Orthorhombic YReRu2Si2 from first principles

The starting structure is that of YRu3Si2 (P6/mmm), with 1/3 of the Ru replaced by Re in one ordered arrangement.

Structure relaxed by PBE in the program VASP. Relaxed separately: the machine-learned potential SevenNet-0.

Computing times, on virtual CPUs of a shared server
Method | k-points | One run
PBE (VASP) | 8×8×10 | 2.4 min on 1 CPU
SevenNet-0 | n/a | under 1 s on 1 CPU
One run is the wall time to compute the 6-atom cell from scratch, at fixed geometry with those k-points, plus any analysis of its bands, orbitals and charges, which differs between methods.

The density of states is a broadened average over interpolated bands, and can be 20% or more from the value at the Fermi level itself. PBE: This metal's phonons change too much with the k-mesh or smearing to give. The k-mesh alone can make changes of about 3% in the density of states, so its trend here is hardly resolved.

The crystal is orthorhombic (Cmmm). Its primitive cell in POSCAR format:
YReRu2Si2
1.0
2.7896 0 4.6644
2.7896 0 -4.6644
0 3.7819 0
Si Y Ru Re
2 1 2 1
Direct
0.6726 0.3274 0
0.3274 0.6726 0
0 0 0
0.5 0 0.5
0 0.5 0.5
0.5 0.5 0.5

Formation energy (eV/atom): PBE gives −0.506, SevenNet-0 gives −0.571
Volume per atom (Å³): PBE gives 16.40, SevenNet-0 gives 16.42
Bulk modulus (GPa): SevenNet-0 gives 186
Density of states at E_F (states/eV per atom): PBE gives 0.83

It has no band gap in PBE, and the states at the Fermi level are mainly Ru d and Re d.

At 0 K, PBE finds it unstable, with imaginary vibration at the zone centre (down to 49i cm⁻¹).